Relaxed structures: SnGe2SiO8

In SnGe2SiO8, one Ge atom in 8 was replaced by Ga, In or Sb. All runs used one cell of 48 atoms, in which the atoms and the lattice relaxed.

SnGe2SiO8 (P2/m), relaxed in r2SCAN:
{"group": "P2/m", "cell": {"a": 4.412, "b": 2.909, "c": 8.952, "beta": 90.19}, "sites": [["Ge", "2n", 0.4986, 0.5, 0.7318], ["O", "2m", 0.2911, 0, 0.6378], ["O", "2m", 0.3142, 0, 0.1731], ["O", "2n", 0.1848, 0.5, 0.4115], ["O", "2n", 0.2155, 0.5, 0.8909], ["Si", "1c", 0, 0, 0.5], ["Sn", "1a", 0, 0, 0]]}

SnGe2SiO8 (P2/m), relaxed in r2SCAN+D3(BJ)+SOC:
{"group": "P2/m", "cell": {"a": 4.399, "b": 2.904, "c": 8.93, "beta": 90.2}, "sites": [["Ge", "2n", 0.4987, 0.5, 0.7318], ["O", "2m", 0.291, 0, 0.6378], ["O", "2m", 0.3134, 0, 0.1732], ["O", "2n", 0.1851, 0.5, 0.4115], ["O", "2n", 0.2163, 0.5, 0.8909], ["Si", "1c", 0, 0, 0.5], ["Sn", "1a", 0, 0, 0]]}

Ga substituting for Ge in SnGe2SiO8 (P2/m), 1 in 8, relaxed in r2SCAN:
48
Lattice="-4.4251 5.8305 0.0153 -4.4251 -5.8305 0.0153 4.3944 0 8.955" pbc="T T T"
Sn -4.408 -2.909 0.029
Sn -8.833 -0.006 0.044
O -5.364 1.458 0.944
O -5.386 -1.456 0.982
O -0.961 -1.46 0.966
O -0.948 1.458 0.984
O -3.05 -2.856 1.547
O -7.476 -0.06 1.562
O -3.03 0.004 1.567
O -3.03 2.912 1.567
Ga -2.205 -4.373 2.416
Ge -2.206 -1.468 2.407
Ge -2.211 1.458 2.41
Ge -2.206 4.383 2.407
O -1.272 -2.861 3.27
O -5.697 -0.055 3.285
O -1.305 0.004 3.264
O -1.305 2.911 3.264
O -3.668 -4.373 3.74
O -3.611 -1.472 3.719
O -3.624 1.458 3.702
O -3.611 4.387 3.719
Si -0.022 -2.897 4.473
Si -4.447 -0.018 4.488
Si -0.018 0.02 4.489
Si -0.018 2.895 4.489
O -0.84 -4.373 5.275
O -0.83 -1.438 5.299
O -0.861 1.458 5.312
O -0.83 4.353 5.299
O -3.152 -2.919 5.733
O -3.17 -0.002 5.728
O 1.273 0.004 5.718
O -3.17 2.918 5.728
Ge -2.23 -4.373 6.578
Ge -2.243 -1.458 6.576
Ge -2.258 1.458 6.582
Ge -2.243 4.373 6.576
O -1.407 -2.912 7.421
O -1.433 -0.001 7.426
O 3.018 -0.003 7.406
O -1.433 2.917 7.426
O -3.511 -1.465 7.981
O 0.914 -1.45 7.966
O -3.514 1.458 7.995
O 0.94 1.458 7.968
Sn -0.023 0.004 8.966
Sn -0.023 2.911 8.966

Ga substituting for Ge in SnGe2SiO8 (P2/m), 1 in 8, relaxed in PBEsol:
48
Lattice="-4.4369 5.8511 0.0162 -4.4369 -5.8511 0.0162 4.4044 0 8.9874" pbc="T T T"
Sn -4.418 -2.919 0.032
Sn -8.855 -0.006 0.048
O -5.383 1.463 0.944
O -5.405 -1.46 0.98
O -0.968 -1.465 0.964
O -0.953 1.463 0.982
O -3.06 -2.87 1.56
O -7.496 -0.056 1.576
O -3.041 0.003 1.579
O -3.041 2.922 1.579
Ga -2.213 -4.388 2.43
Ge -2.213 -1.473 2.42
Ge -2.219 1.463 2.422
Ge -2.213 4.399 2.42
O -1.277 -2.874 3.281
O -5.714 -0.051 3.297
O -1.309 0.004 3.276
O -1.309 2.922 3.276
O -3.624 -1.478 3.737
O -3.636 1.463 3.72
O -3.624 4.403 3.737
O -3.679 -4.388 3.756
Si -0.023 -2.908 4.489
Si -4.46 -0.018 4.506
Si -0.018 0.02 4.505
Si -0.018 2.905 4.505
O -0.839 -4.388 5.29
O -0.83 -1.443 5.315
O -0.861 1.463 5.327
O -0.83 4.368 5.315
O -3.18 -0.003 5.749
O 1.275 0.004 5.738
O -3.18 2.928 5.749
O -3.162 -2.93 5.755
Ge -2.235 -4.388 6.601
Ge -2.249 -1.464 6.598
Ge -2.265 1.463 6.604
Ge -2.249 4.389 6.598
O -1.409 -2.922 7.444
O -1.437 -0.001 7.449
O 3.028 -0.003 7.428
O -1.437 2.927 7.449
O -3.521 -1.471 8.015
O 0.916 -1.455 7.999
O -3.524 1.463 8.028
O 0.943 1.463 8.001
Sn -0.025 0.005 9
Sn -0.025 2.921 9

Ga substituting for Ge in SnGe2SiO8 (P2/m), 1 in 8, relaxed in r2SCAN+D3(BJ)+SOC:
48
Lattice="-4.4124 5.8201 0.0152 -4.4124 -5.8201 0.0152 4.3818 0 8.9326" pbc="T T T"
Sn -4.396 -2.904 0.028
Sn -8.808 -0.006 0.043
O -5.352 1.455 0.941
O -5.374 -1.453 0.979
O -0.962 -1.457 0.964
O -0.948 1.455 0.981
O -3.045 -2.851 1.543
O -7.457 -0.059 1.559
O -3.025 0.004 1.563
O -3.025 2.906 1.563
Ga -2.2 -4.365 2.411
Ge -2.2 -1.465 2.402
Ge -2.206 1.455 2.404
Ge -2.2 4.375 2.402
O -1.268 -2.856 3.262
O -5.681 -0.054 3.277
O -1.302 0.004 3.256
O -1.302 2.906 3.256
O -3.656 -4.365 3.729
O -3.6 -1.469 3.709
O -3.612 1.455 3.692
O -3.6 4.379 3.709
Si -0.021 -2.893 4.462
Si -4.434 -0.017 4.477
Si -0.017 0.02 4.477
Si -0.017 2.89 4.477
O -0.838 -4.365 5.262
O -0.828 -1.435 5.286
O -0.859 1.455 5.298
O -0.828 4.345 5.286
O -3.143 -2.914 5.718
O -3.16 -0.002 5.713
O 1.269 0.004 5.703
O -3.16 2.912 5.713
Ge -2.223 -4.365 6.561
Ge -2.236 -1.456 6.56
Ge -2.251 1.455 6.566
Ge -2.236 4.366 6.56
O -1.4 -2.907 7.402
O -1.426 -0.001 7.407
O 3.013 -0.003 7.387
O -1.426 2.912 7.407
O 0.914 -1.447 7.946
O 0.939 1.455 7.948
O -3.498 -1.463 7.961
O -3.501 1.455 7.974
Sn -0.024 0.004 8.944
Sn -0.024 2.906 8.944

In substituting for Ge in SnGe2SiO8 (P2/m), 1 in 8, relaxed in r2SCAN:
48
Lattice="-4.4474 5.877 0.0231 -4.4474 -5.877 0.0231 4.4008 0 8.9913" pbc="T T T"
O -5.352 1.469 0.848
O -0.971 -1.484 0.943
O -5.418 -1.455 0.966
O -0.909 1.469 1.014
O -3.105 -2.749 1.528
O -7.552 -0.19 1.551
O -3.032 0.03 1.572
O -3.032 2.908 1.572
In -2.214 -4.408 2.447
Ge -2.216 -1.43 2.418
Ge -2.221 1.469 2.434
Ge -2.216 4.369 2.418
O -1.239 -2.767 3.306
O -5.686 -0.172 3.329
O -1.326 0.017 3.296
O -1.326 2.922 3.296
O -3.661 1.469 3.719
O -3.616 -1.487 3.77
O 0.671 1.469 3.813
O -3.616 4.425 3.77
Si -0.007 -2.896 4.501
Si -4.455 -0.043 4.524
Si -0.055 0.024 4.554
Si -0.055 2.914 4.554
O -0.873 -4.408 5.267
O -0.837 -1.424 5.352
O -0.912 1.469 5.386
O -0.837 4.362 5.352
O 1.27 0.002 5.748
O -3.177 -2.94 5.771
O -3.209 0.003 5.775
O -3.209 2.936 5.775
Ge -2.247 -4.408 6.594
Ge -2.267 -1.466 6.612
Ge -2.294 1.469 6.649
Ge -2.267 4.404 6.612
O -1.425 -2.936 7.442
O 3.022 -0.002 7.419
O -1.467 -0.007 7.471
O -1.467 2.946 7.471
O -3.548 -1.469 8.002
O 0.899 -1.469 7.979
O 0.957 1.469 7.982
O -3.547 1.469 8.067
Sn -0.052 -2.924 9.011
Sn -0.005 -0.004 8.975
Sn -0.005 2.942 8.975
Sn -0.052 5.863 9.011

In substituting for Ge in SnGe2SiO8 (P2/m), 1 in 8, relaxed in PBEsol:
48
Lattice="-4.4598 5.8974 0.0231 -4.4598 -5.8974 0.0231 4.4132 0 9.0223" pbc="T T T"
O -5.373 1.474 0.846
O -0.978 -1.491 0.94
O -5.438 -1.458 0.963
O -0.912 1.474 1.016
O -3.115 -2.763 1.539
O -7.575 -0.185 1.562
O -3.043 0.029 1.581
O -3.043 2.919 1.581
Ge -2.224 -1.436 2.431
Ge -2.229 1.474 2.446
Ge -2.224 4.385 2.431
In -2.221 -4.423 2.455
O -1.243 -2.783 3.315
O -5.703 -0.166 3.338
O -1.329 0.016 3.309
O -1.329 2.933 3.309
O -3.673 1.474 3.736
O -3.629 -1.494 3.788
O 0.675 1.474 3.825
O -3.629 4.443 3.788
Si -0.008 -2.907 4.517
Si -4.468 -0.041 4.54
Si -0.053 0.023 4.568
Si -0.053 2.926 4.568
O -0.869 -4.423 5.284
O -0.834 -1.432 5.367
O -0.909 1.474 5.4
O -0.834 4.38 5.367
O -3.185 -2.951 5.79
O -3.216 0.002 5.794
O 1.275 0.002 5.767
O -3.216 2.946 5.794
Ge -2.25 -4.423 6.615
Ge -2.272 -1.471 6.632
Ge -2.272 4.42 6.632
Ge -2.299 1.474 6.668
O 3.031 -0.002 7.442
O -1.428 -2.946 7.465
O -1.47 -0.007 7.493
O -1.47 2.956 7.493
O -3.56 -1.473 8.03
O 0.9 -1.476 8.007
O 0.961 1.474 8.013
O -3.558 1.474 8.097
Sn -0.053 -2.934 9.044
Sn -0.004 -0.004 9.006
Sn -0.004 2.952 9.006
Sn -0.053 5.883 9.044

In substituting for Ge in SnGe2SiO8 (P2/m), 1 in 8, relaxed in r2SCAN+D3(BJ)+SOC:
48
Lattice="-4.4353 5.8679 0.0226 -4.4353 -5.8679 0.0226 4.3898 0 8.9668" pbc="T T T"
O -5.341 1.467 0.844
O -0.971 -1.481 0.941
O -5.407 -1.453 0.964
O -0.91 1.467 1.012
O -3.099 -2.746 1.523
O -7.534 -0.188 1.546
O -3.027 0.03 1.566
O -3.027 2.904 1.566
In -2.207 -4.401 2.44
Ge -2.21 -1.428 2.411
Ge -2.215 1.467 2.426
Ge -2.21 4.362 2.411
O -1.234 -2.762 3.296
O -5.67 -0.172 3.319
O -1.322 0.016 3.287
O -1.322 2.918 3.287
O -3.649 1.467 3.708
O -3.604 -1.485 3.759
O 0.67 1.467 3.801
O -3.604 4.419 3.759
Si -0.006 -2.892 4.489
Si -4.441 -0.042 4.512
Si -0.054 0.024 4.541
Si -0.054 2.91 4.541
O -0.869 -4.401 5.254
O -0.833 -1.422 5.338
O -0.833 4.356 5.338
O -0.908 1.467 5.372
O 1.269 0.002 5.731
O -3.166 -2.936 5.753
O -3.198 0.003 5.758
O -3.198 2.931 5.758
Ge -2.24 -4.401 6.575
Ge -2.26 -1.463 6.593
Ge -2.286 1.467 6.631
Ge -2.26 4.397 6.593
O -1.42 -2.932 7.424
O 3.015 -0.002 7.401
O -1.461 -0.007 7.452
O -1.461 2.941 7.452
O -3.538 -1.466 7.977
O 0.897 -1.467 7.955
O -3.537 1.467 8.042
O 0.955 1.467 7.958
Sn -0.052 -2.92 8.985
Sn -0.004 -0.004 8.95
Sn -0.004 2.938 8.95
Sn -0.052 5.854 8.985

In substituting for Ge in SnGe2SiO8 (P2/m), 1 in 8, relaxed in HSE06:
48
Lattice="-4.4455 5.861 0.0232 -4.4455 -5.861 0.0232 4.3987 0 8.9767" pbc="T T T"
O -0.961 -1.479 0.944
O -5.34 1.465 0.852
O -5.407 -1.452 0.968
O -0.903 1.465 1.011
O -3.095 -2.742 1.521
O -7.541 -0.189 1.544
O -3.024 0.031 1.565
O -3.024 2.9 1.565
In -2.214 -4.396 2.442
Ge -2.212 -1.424 2.41
Ge -2.219 1.465 2.429
Ge -2.212 4.355 2.41
O -1.241 -2.759 3.303
O -5.686 -0.172 3.327
O -1.329 0.017 3.291
O -1.329 2.913 3.291
O -3.662 1.465 3.713
O -3.618 -1.483 3.762
O 0.668 1.465 3.806
O -3.618 4.413 3.762
Si -0.007 -2.888 4.496
Si -4.453 -0.043 4.519
Si -0.057 0.024 4.548
Si -0.057 2.906 4.548
O -0.87 -4.396 5.262
O -0.835 -1.421 5.344
O -0.835 4.351 5.344
O -0.91 1.465 5.378
O 1.272 0.001 5.738
O -3.174 -2.932 5.762
O -3.205 0.002 5.765
O -3.205 2.929 5.765
Ge -2.249 -4.396 6.585
Ge -2.268 -1.462 6.603
Ge -2.293 1.465 6.637
Ge -2.268 4.393 6.603
O -1.432 -2.929 7.434
O 3.013 -0.002 7.411
O -1.473 -0.007 7.46
O -1.473 2.938 7.46
O -3.553 -1.466 7.989
O 0.892 -1.465 7.966
O 0.949 1.465 7.967
O -3.551 1.465 8.051
Sn -0.051 -2.916 8.995
Sn -0.007 -0.004 8.959
Sn -0.007 2.934 8.959
Sn -0.051 5.847 8.995

Sb substituting for Ge in SnGe2SiO8 (P2/m), 1 in 8, relaxed in r2SCAN:
48
Lattice="-4.4463 5.8862 0.0122 -4.4463 -5.8862 0.0122 4.4218 0 9.0182" pbc="T T T"
O -5.373 1.472 0.926
O -5.406 -1.459 0.988
O -0.96 -1.484 0.976
O -0.922 1.472 1.019
O -3.081 -2.848 1.554
O -7.527 -0.095 1.567
O -3.042 0.029 1.566
O -3.042 2.915 1.566
Sb -2.218 -4.415 2.434
Ge -2.223 -1.407 2.425
Ge -2.216 1.472 2.436
Ge -2.223 4.35 2.425
O -1.27 -2.859 3.302
O -5.716 -0.084 3.314
O -1.302 0.012 3.296
O -1.302 2.931 3.296
O -3.627 -1.46 3.746
O -3.645 1.472 3.723
O -3.627 4.403 3.746
O -3.701 -4.415 3.776
Si -4.425 -0.014 4.546
Si -4.425 2.957 4.546
Si -0.045 -0.015 4.563
Si -0.045 2.958 4.563
O -0.846 -4.415 5.289
O -0.83 -1.458 5.337
O -0.856 1.472 5.35
O -0.83 4.401 5.337
O 1.276 -0.003 5.745
O -3.17 -2.94 5.757
O -3.172 0.008 5.777
O -3.172 2.935 5.777
Ge -2.25 -4.415 6.59
Ge -2.25 -1.466 6.613
Ge -2.25 1.472 6.644
Ge -2.25 4.409 6.613
O -1.428 -2.945 7.446
O 3.018 0.002 7.433
O -1.424 -0.003 7.472
O -1.424 2.946 7.472
O -3.508 -1.455 8.028
O 0.938 -1.488 8.016
O 0.955 1.472 8.012
O -3.509 1.472 8.079
Sn -0.065 -2.937 9
Sn 0.012 -0.013 8.987
Sn 4.381 -0.006 8.988
Sn 0.012 2.956 8.987

Sb substituting for Ge in SnGe2SiO8 (P2/m), 1 in 8, relaxed in PBEsol:
48
Lattice="-4.4576 5.9083 0.012 -4.4576 -5.9083 0.012 4.4335 0 9.0509" pbc="T T T"
O -5.389 1.477 0.925
O -5.421 -1.464 0.988
O -0.963 -1.49 0.976
O -0.922 1.477 1.023
O -3.091 -2.86 1.563
O -7.549 -0.094 1.575
O -3.052 0.028 1.576
O -3.052 2.926 1.576
Sb -2.225 -4.431 2.442
Ge -2.231 -1.413 2.436
Ge -2.223 1.477 2.448
Ge -2.231 4.367 2.436
O -1.271 -2.872 3.312
O -5.729 -0.082 3.324
O -1.304 0.011 3.308
O -1.304 2.943 3.308
O -3.657 1.477 3.74
O -3.71 -4.431 3.792
O -3.639 -1.467 3.764
O -3.639 4.421 3.764
Si -4.437 -0.012 4.563
Si -0.044 -0.017 4.578
Si -4.437 2.966 4.563
Si -0.044 2.971 4.578
O -0.847 -4.431 5.303
O -0.83 -1.467 5.351
O -0.854 1.477 5.363
O -0.83 4.421 5.351
O -3.18 -2.951 5.778
O -3.18 0.008 5.798
O 1.278 -0.003 5.766
O -3.18 2.946 5.798
Ge -2.257 -4.431 6.611
Ge -2.255 -1.471 6.634
Ge -2.255 4.425 6.634
Ge -2.253 1.477 6.666
O -1.43 -2.957 7.467
O -1.424 -0.004 7.494
O 3.027 0.003 7.455
O -1.424 2.958 7.494
O 0.961 1.477 8.049
O -3.514 -1.459 8.063
O 0.944 -1.495 8.051
O -3.513 1.477 8.115
Sn -0.067 -2.949 9.031
Sn 0.012 -0.014 9.019
Sn 4.39 -0.005 9.019
Sn 0.012 2.968 9.019

Sb substituting for Ge in SnGe2SiO8 (P2/m), 1 in 8, relaxed in r2SCAN+D3(BJ)+SOC:
48
Lattice="-4.4329 5.8759 0.0125 -4.4329 -5.8759 0.0125 4.4079 0 8.9955" pbc="T T T"
O -5.36 1.469 0.921
O -5.394 -1.456 0.986
O -0.961 -1.482 0.973
O -0.922 1.469 1.017
O -3.076 -2.842 1.551
O -7.509 -0.096 1.563
O -3.037 0.029 1.563
O -3.037 2.909 1.563
Sb -2.213 -4.407 2.428
Ge -2.217 -1.404 2.42
Ge -2.21 1.469 2.431
Ge -2.217 4.342 2.42
O -1.266 -2.852 3.293
O -5.699 -0.086 3.306
O -1.298 0.012 3.288
O -1.298 2.926 3.288
O -3.615 -1.459 3.737
O -3.634 1.469 3.714
O -3.615 4.397 3.737
O -3.69 -4.407 3.768
Si -4.412 -0.014 4.535
Si -4.412 2.952 4.535
Si -0.046 -0.015 4.552
Si -0.046 2.953 4.552
O -0.846 -4.407 5.275
O -0.829 -1.456 5.324
O -0.855 1.469 5.337
O -0.829 4.394 5.324
O -3.161 -2.935 5.743
O 1.272 -0.003 5.731
O -3.163 0.008 5.763
O -3.163 2.93 5.763
Ge -2.243 -4.407 6.573
Ge -2.243 -1.463 6.597
Ge -2.243 1.469 6.629
Ge -2.243 4.401 6.597
O -1.42 -2.94 7.426
O 3.013 0.002 7.414
O -1.417 -0.004 7.453
O -1.417 2.941 7.453
O -3.495 -1.452 8.009
O 0.938 -1.486 7.996
O 0.956 1.469 7.992
O -3.496 1.469 8.06
Sn -0.066 -2.932 8.978
Sn 0.012 -0.013 8.964
Sn 4.367 -0.006 8.966
Sn 0.012 2.951 8.964

Sb substituting for Ge in SnGe2SiO8 (P2/m), 1 in 8, relaxed in HSE06:
48
Lattice="-4.4438 5.8688 0.0123 -4.4438 -5.8688 0.0123 4.4192 0 9.0078" pbc="T T T"
O -5.366 1.467 0.93
O -5.399 -1.455 0.985
O -0.955 -1.48 0.973
O -0.919 1.467 1.013
O -3.075 -2.842 1.552
O -7.519 -0.092 1.565
O -3.036 0.028 1.564
O -3.036 2.906 1.564
Sb -2.217 -4.402 2.433
Ge -2.221 -1.403 2.423
Ge -2.214 1.467 2.434
Ge -2.221 4.337 2.423
O -1.272 -2.852 3.298
O -5.715 -0.082 3.31
O -1.302 0.012 3.291
O -1.302 2.922 3.291
O -3.626 -1.456 3.743
O -3.643 1.467 3.721
O -3.626 4.391 3.743
O -3.696 -4.402 3.772
Si -4.422 -0.013 4.541
Si -4.422 2.947 4.541
Si -0.044 -0.016 4.557
Si -0.044 2.95 4.557
O -0.845 -4.402 5.284
O -0.83 -1.455 5.33
O -0.854 1.467 5.342
O -0.83 4.389 5.33
O 1.277 -0.003 5.74
O -3.167 -2.931 5.752
O -3.169 0.007 5.771
O -3.169 2.927 5.771
Ge -2.25 -4.402 6.582
Ge -2.25 -1.461 6.605
Ge -2.249 1.467 6.635
Ge -2.25 4.396 6.605
O -1.431 -2.936 7.439
O 3.012 0.002 7.427
O -1.428 -0.003 7.463
O -1.428 2.938 7.463
O -3.511 -1.452 8.019
O 0.933 -1.482 8.007
O 0.951 1.467 8.004
O -3.512 1.467 8.067
Sn -0.065 -2.928 8.988
Sn 0.011 -0.012 8.977
Sn 4.379 -0.006 8.976
Sn 0.011 2.947 8.977
